Relaxed structures: Pd8CuGe2

Films of Pd8CuGe2 with (001) faces were cut to different thicknesses. Each has the bulk's composition, and bare surfaces. Indices refer to the conventional cell of the ordered crystal (Immm). The in-plane lattice was held at the bulk's, and all atoms relaxed.

Pd8CuGe2 (Immm), relaxed in PBEsol:
{"group": "Immm", "cell": {"a": 4.015, "b": 6.931, "c": 11.473}, "sites": [["Cu", "2b", 0, 0.5, 0.5], ["Ge", "4j", 0, 0.5, 0.1907], ["Pd", "4g", 0, 0.306, 0], ["Pd", "4i", 0, 0, 0.1429], ["Pd", "8l", 0, 0.2235, 0.3392]]}

The (001) surface of Pd8CuGe2 (Immm), 5.7 Å film, relaxed in r2SCAN:
11
Lattice="6.9826 0 0 0 4.0365 0 0 0 17.3749" pbc="T T F"
Ge 0 2.018 6.711
Pd 1.472 0 6.841
Pd 5.51 0 6.841
Pd 3.491 2.018 6.857
Cu 3.491 0 8.687
Pd 1.49 2.018 8.687
Pd 5.492 2.018 8.687
Pd 1.472 0 10.534
Pd 5.51 0 10.534
Pd 3.491 2.018 10.518
Ge 0 2.018 10.664

The (001) surface of Pd8CuGe2 (Immm), 5.7 Å film, relaxed in PBEsol:
11
Lattice="6.931 0 0 0 4.015 0 0 0 17.3749" pbc="T T F"
Ge 0 2.008 6.694
Pd 1.474 0 6.878
Pd 5.457 0 6.878
Pd 3.465 2.008 6.878
Cu 3.465 0 8.687
Pd 1.473 2.008 8.687
Pd 5.458 2.008 8.687
Pd 1.474 0 10.497
Pd 5.457 0 10.497
Pd 3.465 2.008 10.497
Ge 0 2.008 10.681

The (001) surface of Pd8CuGe2 (Immm), 11.5 Å film, relaxed in r2SCAN:
22
Lattice="6.9826 0 0 0 4.0365 0 0 0 23.1114" pbc="T T F"
Ge 0 2.018 6.634
Pd 1.449 0 6.815
Pd 5.533 0 6.815
Pd 3.491 2.018 6.928
Cu 3.491 0 8.573
Pd 1.387 2.018 8.679
Pd 5.596 2.018 8.679
Pd 3.491 2.018 10.319
Pd 1.579 0 10.535
Pd 5.404 0 10.535
Ge 0 2.018 10.84
Ge 3.491 0 12.272
Pd 1.913 2.018 12.576
Pd 5.07 2.018 12.576
Pd 0 0 12.793
Pd 2.105 0 14.432
Pd 4.878 0 14.432
Cu 0 2.018 14.539
Pd 0 0 16.183
Pd 2.042 2.018 16.296
Pd 4.941 2.018 16.296
Ge 3.491 0 16.478

The (001) surface of Pd8CuGe2 (Immm), 11.5 Å film, relaxed in PBEsol:
22
Lattice="6.931 0 0 0 4.015 0 0 0 23.1114" pbc="T T F"
Ge 0 2.008 6.646
Pd 1.447 0 6.864
Pd 5.484 0 6.864
Pd 3.465 2.008 6.964
Cu 3.465 0 8.607
Pd 1.38 2.008 8.698
Pd 5.551 2.008 8.698
Pd 3.465 2.008 10.338
Pd 1.567 0 10.534
Pd 5.364 0 10.534
Ge 0 2.008 10.849
Ge 3.465 0 12.263
Pd 1.899 2.008 12.577
Pd 5.032 2.008 12.577
Pd 0 0 12.773
Pd 2.086 0 14.413
Pd 4.845 0 14.413
Cu 0 2.008 14.505
Pd 0 0 16.148
Pd 2.018 2.008 16.247
Pd 4.913 2.008 16.247
Ge 3.465 0 16.465

The (001) surface of Pd8CuGe2 (Immm), 17.2 Å film, relaxed in r2SCAN:
33
Lattice="6.9826 0 0 0 4.0365 0 0 0 28.8479" pbc="T T F"
Ge 0 2.018 6.608
Pd 1.447 0 6.786
Pd 5.535 0 6.786
Pd 3.491 2.018 6.905
Cu 3.491 0 8.545
Pd 1.386 2.018 8.654
Pd 5.597 2.018 8.654
Pd 3.491 2.018 10.294
Pd 1.577 0 10.504
Pd 5.405 0 10.504
Ge 0 2.018 10.827
Ge 3.491 0 12.242
Pd 1.923 2.018 12.553
Pd 5.06 2.018 12.553
Pd 0 0 12.771
Pd 2.137 0 14.424
Pd 4.846 0 14.424
Cu 0 2.018 14.424
Pd 0 0 16.077
Pd 1.923 2.018 16.295
Pd 5.06 2.018 16.295
Ge 3.491 0 16.606
Ge 0 2.018 18.021
Pd 1.577 0 18.344
Pd 5.405 0 18.344
Pd 3.491 2.018 18.554
Pd 1.386 2.018 20.194
Pd 5.597 2.018 20.194
Cu 3.491 0 20.303
Pd 3.491 2.018 21.943
Pd 1.447 0 22.062
Pd 5.535 0 22.062
Ge 0 2.018 22.24

The (001) surface of Pd8CuGe2 (Immm), 17.2 Å film, relaxed in PBEsol:
33
Lattice="6.931 0 0 0 4.015 0 0 0 28.8479" pbc="T T F"
Ge 0 2.008 6.643
Pd 1.445 0 6.856
Pd 5.486 0 6.856
Pd 3.465 2.008 6.963
Cu 3.465 0 8.6
Pd 1.379 2.008 8.695
Pd 5.552 2.008 8.695
Pd 3.465 2.008 10.334
Pd 1.564 0 10.527
Pd 5.367 0 10.527
Ge 0 2.008 10.855
Ge 3.465 0 12.251
Pd 1.909 2.008 12.575
Pd 5.022 2.008 12.575
Pd 0 0 12.777
Pd 2.119 0 14.424
Pd 4.812 0 14.424
Cu 0 2.008 14.424
Pd 0 0 16.071
Pd 1.909 2.008 16.273
Pd 5.022 2.008 16.273
Ge 3.465 0 16.597
Ge 0 2.008 17.992
Pd 1.564 0 18.321
Pd 5.367 0 18.321
Pd 3.465 2.008 18.514
Cu 3.465 0 20.248
Pd 1.379 2.008 20.152
Pd 5.552 2.008 20.152
Pd 3.465 2.008 21.885
Pd 1.445 0 21.992
Pd 5.486 0 21.992
Ge 0 2.008 22.205
